Relaxed structures: MgBi2O6

In MgBi2O6, one Bi atom in 8 was replaced by Li, Co or Zn. All runs used one cell of 36 atoms, in which the atoms and the lattice relaxed.

MgBi2O6 (P42/mnm), relaxed in PBEsol+U (our DFT code):
{"group": "P4_2/mnm", "cell": {"a": 4.851, "c": 9.806}, "sites": [["Bi", "4e", 0, 0, 0.3331], ["Mg", "2a", 0, 0, 0], ["O", "4f", 0.197, 0.803, 0.5], ["O", "8j", 0.1918, 0.8082, 0.1651]]}

Li substituting for Bi in MgBi2O6 (P42/mnm), 1 in 8, spin-polarized, relaxed in r2SCAN (our DFT code):
36
Lattice="-4.8819 4.8819 0 -4.831 -4.831 0 4.8564 -0.0255 9.677" pbc="T T T"
O -3.369 -3.369 0.038
O -1.462 -1.462 0.038
Mg -4.856 0.025 0.007
Mg 0 0 0.01
O -3.923 -0.908 1.595
O -0.936 0.936 1.625
O -5.79 0.959 1.595
Bi -2.441 2.441 1.631
O -3.946 3.946 1.625
Bi -2.415 -2.415 1.71
O -3.399 -3.399 3.213
O -1.432 -1.432 3.213
Bi -4.856 0.025 3.2
Li 0 0 3.195
O -6.345 -1.463 3.252
O -3.368 1.514 3.252
Mg -2.415 -2.415 4.764
O 0.971 -0.971 4.831
O -3.9 -0.931 4.828
O -5.813 0.982 4.828
O -0.97 0.97 4.831
Mg -2.441 2.441 4.847
O -1.482 -1.482 6.394
Bi -4.856 0.025 6.448
O -3.368 1.513 6.448
O 1.482 1.482 6.394
O -1.513 3.368 6.448
Bi 0 0 6.466
Bi -2.415 -2.415 8.045
O -0.921 -3.91 8.067
O -3.91 -0.921 8.067
O 0.942 -0.942 8.082
O -0.942 0.942 8.082
Bi -2.441 2.441 8.099
O -1.465 -1.465 9.671
O 1.465 1.465 9.671

Li substituting for Bi in MgBi2O6 (P42/mnm), 1 in 8, spin-polarized, relaxed in PBEsol+U (our DFT code):
36
Lattice="-4.8414 4.8414 0 -4.8488 -4.8488 0 4.8451 0.0037 9.7657" pbc="T T T"
O -3.382 -3.382 0.02
O -1.467 -1.467 0.02
Mg 0 0 0.055
O -3.919 -0.93 1.609
O -5.771 0.922 1.609
O -0.941 0.941 1.635
Bi -2.421 2.421 1.643
O -3.901 3.901 1.635
Bi -2.424 -2.424 1.658
Bi -4.845 -0.004 3.248
Li 0 0 3.238
O -3.376 -3.376 3.261
O -6.33 -1.489 3.289
O -1.473 -1.473 3.261
O -3.36 1.481 3.289
Mg -2.424 -2.424 4.875
O -3.886 -0.963 4.879
O 0.959 -0.959 4.876
O -5.804 0.956 4.879
O -0.959 0.959 4.876
Mg -2.421 2.421 4.878
O -1.497 -1.497 6.479
Bi -4.845 -0.004 6.52
Bi 0 0 6.461
O -3.353 1.488 6.489
O 1.497 1.497 6.479
O -1.488 3.353 6.489
Bi -2.424 -2.424 8.134
O 0.93 -0.93 8.141
O -0.93 0.93 8.141
Bi -2.421 2.421 8.143
O -0.93 -3.919 8.162
O -3.919 -0.93 8.162
Mg 0 0 9.747
O -1.463 -1.463 9.752
O 1.463 1.463 9.752

Li substituting for Bi in MgBi2O6 (P42/mnm), 1 in 8, spin-polarized, relaxed in r2SCAN+rVV10 (our DFT code):
36
Lattice="-4.8594 4.8594 0 -4.8104 -4.8104 0 4.8349 -0.0245 9.6597" pbc="T T T"
O -3.358 -3.358 0.04
O -1.453 -1.453 0.04
Mg -4.835 0.024 0.003
Mg 0 0 0.016
O -3.906 -0.905 1.588
O -0.929 0.929 1.629
O -5.764 0.953 1.588
Bi -2.43 2.43 1.628
O -3.93 3.93 1.629
Bi -2.405 -2.405 1.708
O -3.388 -3.388 3.212
O -1.422 -1.422 3.212
Bi -4.835 0.024 3.196
Li 0 0 3.192
O -6.316 -1.457 3.25
O -3.353 1.506 3.25
Mg -2.405 -2.405 4.757
O 0.967 -0.967 4.808
O -3.879 -0.932 4.82
O -5.791 0.981 4.82
O -0.967 0.967 4.808
Mg -2.43 2.43 4.838
O -1.477 -1.477 6.38
Bi -4.835 0.024 6.436
Bi 0 0 6.443
O -3.353 1.507 6.434
O 1.477 1.477 6.38
O -1.507 3.353 6.434
Bi -2.405 -2.405 8.033
O -0.917 -3.893 8.057
O -3.893 -0.917 8.057
O 0.937 -0.937 8.065
O -0.937 0.937 8.065
Bi -2.43 2.43 8.087
O -1.455 -1.455 9.655
O 1.455 1.455 9.655

Li substituting for Bi in MgBi2O6 (P42/mnm), 1 in 8, spin-polarized, relaxed in PBE0-1/3 (our DFT code):
36
Lattice="-4.8878 4.8878 0 -4.7875 -4.7875 0 4.8377 -0.0502 9.5508" pbc="T T T"
O -3.329 -3.329 0.038
O -1.459 -1.459 0.038
Mg -4.838 0.05 0.034
O -3.905 -0.883 1.59
O -0.945 0.945 1.555
O -5.771 0.983 1.59
Bi -2.444 2.444 1.603
O -3.943 3.943 1.555
Bi -2.394 -2.394 1.737
Li 0 0 3.13
Bi -4.838 0.05 3.145
O -3.374 -3.374 3.161
O -6.317 -1.429 3.182
O -1.413 -1.413 3.161
O -3.358 1.53 3.182
Mg -2.394 -2.394 4.659
O 0.966 -0.966 4.815
O -3.903 -0.884 4.766
O -5.772 0.984 4.766
O -0.966 0.966 4.815
Mg -2.444 2.444 4.791
O -1.456 -1.456 6.328
O 1.456 1.456 6.328
Bi -4.838 0.05 6.356
O -3.365 1.523 6.397
O -1.523 3.365 6.397
Bi 0 0 6.452
O -0.913 -3.874 7.922
Bi -2.394 -2.394 7.927
O -3.874 -0.913 7.922
O 0.951 -0.951 7.984
O -0.951 0.951 7.984
Bi -2.444 2.444 8.016
O -1.467 -1.467 9.541
Mg -4.838 0.05 9.506
O 1.467 1.467 9.541

Co substituting for Bi in MgBi2O6 (P42/mnm), 1 in 8, spin-polarized, relaxed in r2SCAN (our DFT code):
36
Lattice="-4.8054 4.8054 0 -4.7972 -4.7972 0 4.8013 -0.0041 9.6169" pbc="T T T"
O -3.346 -3.346 0.029
O -6.258 -1.453 0.042
O -1.451 -1.451 0.029
O -3.345 1.461 0.042
Mg 0 0 0.105
O -3.88 -0.918 1.587
O -5.723 0.926 1.587
Bi -2.399 -2.399 1.675
Bi -2.403 2.403 1.676
O -0.863 0.863 1.781
O -3.942 3.942 1.781
O -3.406 -3.406 3.238
O -1.391 -1.391 3.238
Bi -4.801 0.004 3.206
Co 0 0 3.187
O -6.264 -1.458 3.259
O -3.339 1.466 3.259
O 0.879 -0.879 4.529
O -0.879 0.879 4.529
Mg -2.399 -2.399 4.787
O -3.848 -0.949 4.815
O -5.754 0.957 4.815
Mg -2.403 2.403 4.78
Bi 0 0 6.29
O -1.478 -1.478 6.378
Bi -4.801 0.004 6.429
O -3.319 1.487 6.368
O 1.478 1.478 6.378
O -1.487 3.319 6.368
Bi -2.399 -2.399 8.02
O 0.921 -0.921 7.962
O -0.921 0.921 7.962
Bi -2.403 2.403 8.027
O -0.92 -3.877 8.064
O -3.877 -0.92 8.064
Mg 0 0 9.584

Co substituting for Bi in MgBi2O6 (P42/mnm), 1 in 8, spin-polarized, relaxed in PBEsol (VASP):
36
Lattice="-4.8123 4.8123 0 -4.8062 -4.8062 0 4.8092 -0.0031 9.6719" pbc="T T T"
O -3.357 -3.357 0.033
O -6.264 -1.452 0.045
O -1.449 -1.449 0.033
O -3.354 1.458 0.045
Mg 0 0 0.103
O -3.891 -0.915 1.59
O -5.727 0.921 1.59
Bi -2.403 -2.403 1.686
Bi -2.406 2.406 1.686
O -0.854 0.854 1.793
O -3.958 3.958 1.793
Bi -4.809 0.003 3.228
Co 0 0 3.205
O -3.414 -3.414 3.267
O -6.278 -1.466 3.291
O -1.392 -1.392 3.267
O -3.34 1.472 3.291
O 0.88 -0.88 4.524
O -0.88 0.88 4.524
Mg -2.403 -2.403 4.813
O -3.849 -0.957 4.842
O -5.769 0.963 4.842
Mg -2.406 2.406 4.81
Bi 0 0 6.324
O -1.487 -1.487 6.406
O -3.318 1.494 6.395
O 1.487 1.487 6.406
O -1.494 3.318 6.395
Bi -4.809 0.003 6.465
O 0.917 -0.917 8.017
O -0.917 0.917 8.017
O -0.916 -3.89 8.12
Bi -2.403 -2.403 8.069
O -3.89 -0.916 8.12
Bi -2.406 2.406 8.077
Mg 0 0 9.639

Co substituting for Bi in MgBi2O6 (P42/mnm), 1 in 8, spin-polarized, relaxed in PBEsol+U (our DFT code) (doubtful):
36
Lattice="-4.8117 4.8117 0 -4.8177 -4.8177 0 4.8147 0.003 9.6651" pbc="T T T"
O -3.362 -3.362 0.022
O -6.275 -1.464 0.041
O -1.455 -1.455 0.022
O -3.354 1.458 0.041
Mg 0 0 0.111
O -3.895 -0.922 1.587
O -5.734 0.916 1.587
Bi -2.409 -2.409 1.664
Bi -2.406 2.406 1.683
O -0.865 0.865 1.785
O -3.947 3.947 1.785
Bi -4.815 -0.003 3.221
Co 0 0 3.214
O -3.403 -3.403 3.25
O -6.284 -1.472 3.281
O -1.415 -1.415 3.25
O -3.346 1.466 3.281
O 0.884 -0.884 4.57
O -0.884 0.884 4.57
Mg -2.409 -2.409 4.818
O -3.857 -0.961 4.838
O -5.772 0.954 4.838
Mg -2.406 2.406 4.805
Bi 0 0 6.324
O -1.487 -1.487 6.408
O -3.324 1.487 6.393
O 1.487 1.487 6.408
O -1.487 3.324 6.393
Bi -4.815 -0.003 6.461
O 0.918 -0.918 8.007
O -0.918 0.918 8.007
O -0.923 -3.894 8.111
Bi -2.409 -2.409 8.064
O -3.894 -0.923 8.111
Bi -2.406 2.406 8.059
Mg 0 0 9.631

Co substituting for Bi in MgBi2O6 (P42/mnm), 1 in 8, spin-polarized, relaxed in r2SCAN+rVV10 (our DFT code):
36
Lattice="-4.7844 4.7844 0 -4.7773 -4.7773 0 4.7809 -0.0035 9.6061" pbc="T T T"
O -3.335 -3.335 0.029
O -6.229 -1.444 0.042
O -1.442 -1.442 0.029
O -3.333 1.451 0.042
Mg 0 0 0.105
O -3.863 -0.914 1.582
O -5.698 0.921 1.582
Bi -2.389 -2.389 1.672
Bi -2.392 2.392 1.673
O -0.861 0.861 1.778
O -3.923 3.923 1.778
O -3.394 -3.394 3.235
O -1.383 -1.383 3.235
Bi -4.781 0.004 3.204
Co 0 0 3.184
O -6.237 -1.453 3.257
O -3.324 1.46 3.257
O 0.878 -0.878 4.526
O -0.878 0.878 4.526
Mg -2.389 -2.389 4.78
O -3.829 -0.949 4.809
O -5.733 0.956 4.809
Mg -2.392 2.392 4.775
Bi 0 0 6.28
O -1.473 -1.473 6.369
Bi -4.781 0.004 6.42
O -3.304 1.48 6.358
O 1.473 1.473 6.369
O -1.48 3.304 6.358
Bi -2.389 -2.389 8.013
O 0.916 -0.916 7.955
O -0.916 0.916 7.955
Bi -2.392 2.392 8.02
O -0.916 -3.862 8.058
O -3.862 -0.916 8.058
Mg 0 0 9.572

Co substituting for Bi in MgBi2O6 (P42/mnm), 1 in 8, spin-polarized, relaxed in HSE06 (our DFT code):
36
Lattice="-4.7931 4.7931 0 -4.7859 -4.7859 0 4.7895 -0.0036 9.5426" pbc="T T T"
O -3.329 -3.329 0.02
O -6.253 -1.46 0.045
O -1.457 -1.457 0.02
O -3.326 1.467 0.045
Mg 0 0 0.108
O -3.864 -0.922 1.587
O -5.715 0.929 1.587
Bi -2.393 -2.393 1.653
Bi -2.397 2.397 1.665
O -0.864 0.864 1.78
O -3.929 3.929 1.78
O -3.397 -3.397 3.196
O -6.245 -1.452 3.216
O -1.389 -1.389 3.196
Bi -4.79 0.004 3.18
Co 0 0 3.157
O -3.334 1.459 3.216
O 0.867 -0.867 4.516
O -0.867 0.867 4.516
Mg -2.397 2.397 4.741
Mg -2.393 -2.393 4.759
O -3.848 -0.938 4.779
O -5.731 0.945 4.779
Bi 0 0 6.241
O -1.469 -1.469 6.344
O -3.317 1.477 6.33
O 1.469 1.469 6.344
O -1.477 3.317 6.33
Bi -4.79 0.004 6.382
O 0.923 -0.923 7.882
O -0.923 0.923 7.882
O -0.924 -3.862 7.99
Bi -2.393 -2.393 7.956
O -3.862 -0.924 7.99
Bi -2.397 2.397 7.956
Mg 0 0 9.507

Co substituting for Bi in MgBi2O6 (P42/mnm), 1 in 8, spin-polarized, relaxed in PBE0-1/3 (our DFT code):
36
Lattice="-4.7617 4.7617 0 -4.7542 -4.7542 0 4.758 -0.0037 9.5082" pbc="T T T"
O -3.304 -3.304 0.014
O -6.213 -1.451 0.044
O -1.45 -1.45 0.014
O -3.303 1.458 0.044
Mg 0 0 0.11
Bi -2.377 -2.377 1.631
O -3.834 -0.92 1.59
O -5.682 0.928 1.59
Bi -2.381 2.381 1.658
O -0.871 0.871 1.761
O -3.891 3.891 1.761
Co 0 0 3.15
O -3.383 -3.383 3.17
O -6.2 -1.439 3.2
O -1.371 -1.371 3.17
Bi -4.758 0.004 3.173
O -3.316 1.446 3.2
O 0.864 -0.864 4.525
O -0.864 0.864 4.525
Mg -2.381 2.381 4.722
Mg -2.377 -2.377 4.75
O -3.823 -0.931 4.763
O -5.693 0.938 4.763
Bi 0 0 6.223
O -1.457 -1.457 6.331
O -3.297 1.464 6.312
O 1.457 1.457 6.331
O -1.464 3.297 6.312
Bi -4.758 0.004 6.36
O 0.919 -0.919 7.85
O -0.919 0.919 7.85
Bi -2.377 -2.377 7.932
Bi -2.381 2.381 7.922
O -0.919 -3.835 7.955
O -3.835 -0.919 7.955
Mg 0 0 9.473

Zn substituting for Bi in MgBi2O6 (P42/mnm), 1 in 8, spin-polarized, relaxed in r2SCAN (VASP):
36
Lattice="-4.8227 4.8227 0 -4.837 -4.837 0 4.8299 0.0071 9.714" pbc="T T T"
O -3.376 -3.376 0.003
O -6.294 -1.471 0.016
O -1.461 -1.461 0.003
O -3.366 1.457 0.016
Mg 0 0 0.07
Bi -2.419 -2.419 1.629
O -3.908 -0.929 1.59
O -5.752 0.915 1.59
O -0.909 0.909 1.698
Bi -2.411 2.411 1.658
O -3.913 3.913 1.698
Bi -4.83 -0.007 3.23
Zn 0 0 3.241
O -3.349 -3.349 3.254
O -6.309 -1.486 3.276
O -1.488 -1.488 3.254
O -3.351 1.472 3.276
O 0.922 -0.922 4.762
O -0.922 0.922 4.762
Mg -2.411 2.411 4.828
Mg -2.419 -2.419 4.87
O -3.874 -0.963 4.86
O -5.786 0.949 4.86
Bi 0 0 6.41
O -3.337 1.486 6.433
O -1.486 3.337 6.433
O -1.491 -1.491 6.459
Bi -4.83 -0.007 6.485
O 1.491 1.491 6.459
O -0.93 -3.907 8.131
Bi -2.419 -2.419 8.099
O -3.907 -0.93 8.131
O 0.925 -0.925 8.08
O -0.925 0.925 8.08
Bi -2.411 2.411 8.085
Mg 0 0 9.695

Zn substituting for Bi in MgBi2O6 (P42/mnm), 1 in 8, spin-polarized, relaxed in PBEsol (VASP):
36
Lattice="-4.8268 4.8268 0 -4.8428 -4.8428 0 4.8348 0.008 9.7364" pbc="T T T"
O -3.38 -3.38 0.011
O -6.298 -1.472 0.011
O -1.463 -1.463 0.011
O -3.371 1.455 0.011
Mg 0 0 0.077
O -3.915 -0.928 1.592
O -5.754 0.911 1.592
Bi -2.421 -2.421 1.654
O -0.915 0.915 1.691
Bi -2.413 2.413 1.661
O -3.912 3.912 1.691
Bi -4.835 -0.008 3.24
Zn 0 0 3.237
O -3.369 -3.369 3.266
O -6.317 -1.491 3.292
O -1.474 -1.474 3.266
O -3.352 1.474 3.292
O 0.926 -0.926 4.765
O -0.926 0.926 4.765
Mg -2.413 2.413 4.847
Mg -2.421 -2.421 4.867
O -3.877 -0.966 4.873
O -5.793 0.95 4.873
Bi 0 0 6.412
O -1.496 -1.496 6.466
Bi -4.835 -0.008 6.502
O -3.338 1.488 6.451
O 1.496 1.496 6.466
O -1.488 3.338 6.451
Bi -2.421 -2.421 8.116
O 0.922 -0.922 8.097
O -0.922 0.922 8.097
Bi -2.413 2.413 8.115
O -0.928 -3.914 8.156
O -3.914 -0.928 8.156
Mg 0 0 9.714

Zn substituting for Bi in MgBi2O6 (P42/mnm), 1 in 8, spin-polarized, relaxed in PBEsol+U (our DFT code):
36
Lattice="-4.8302 4.8302 0 -4.8452 -4.8452 0 4.8377 0.0075 9.7637" pbc="T T T"
O -3.378 -3.378 0.01
O -1.467 -1.467 0.01
Mg 0 0 0.065
O -3.916 -0.929 1.6
O -5.759 0.914 1.6
Bi -2.423 -2.423 1.652
O -0.934 0.934 1.653
Bi -2.415 2.415 1.653
O -3.896 3.896 1.653
Bi -4.838 -0.007 3.248
Zn 0 0 3.244
O -3.355 -3.355 3.272
O -6.321 -1.491 3.295
O -1.49 -1.49 3.272
O -3.355 1.476 3.295
O 0.945 -0.945 4.835
O -0.945 0.945 4.835
Mg -2.423 -2.423 4.886
O -3.883 -0.963 4.887
O -5.793 0.948 4.887
Mg -2.415 2.415 4.872
Bi 0 0 6.439
O -1.497 -1.497 6.489
Bi -4.838 -0.007 6.518
O -3.344 1.486 6.484
O 1.497 1.497 6.489
O -1.486 3.344 6.484
Bi -2.423 -2.423 8.137
O 0.925 -0.925 8.125
O -0.925 0.925 8.125
Bi -2.415 2.415 8.139
O -0.93 -3.915 8.167
O -3.915 -0.93 8.167
Mg 0 0 9.741
O -1.464 -1.464 9.759
O 1.464 1.464 9.759

Zn substituting for Bi in MgBi2O6 (P42/mnm), 1 in 8, spin-polarized, relaxed in r2SCAN+rVV10 (our DFT code):
36
Lattice="-4.8001 4.8001 0 -4.8136 -4.8136 0 4.8069 0.0067 9.682" pbc="T T T"
O -3.359 -3.359 0.003
O -6.264 -1.464 0.017
O -1.454 -1.454 0.003
O -3.349 1.451 0.017
Mg 0 0 0.072
Bi -2.407 -2.407 1.625
O -3.887 -0.926 1.589
O -5.727 0.913 1.589
O -0.907 0.907 1.699
Bi -2.4 2.4 1.653
O -3.893 3.893 1.699
O -3.34 -3.34 3.239
O -1.474 -1.474 3.239
Bi -4.807 -0.007 3.221
Zn 0 0 3.23
O -6.277 -1.477 3.263
O -3.337 1.463 3.263
O 0.917 -0.917 4.741
O -0.917 0.917 4.741
O -3.856 -0.958 4.845
O -5.758 0.944 4.845
Mg -2.4 2.4 4.813
Mg -2.407 -2.407 4.851
O -1.482 -1.482 6.44
Bi 0 0 6.385
O -3.323 1.477 6.415
O 1.482 1.482 6.44
O -1.477 3.323 6.415
Bi -4.807 -0.007 6.464
O 0.922 -0.922 8.049
O -0.922 0.922 8.049
O -0.927 -3.887 8.102
Bi -2.407 -2.407 8.074
O -3.887 -0.927 8.102
Bi -2.4 2.4 8.06
Mg 0 0 9.662
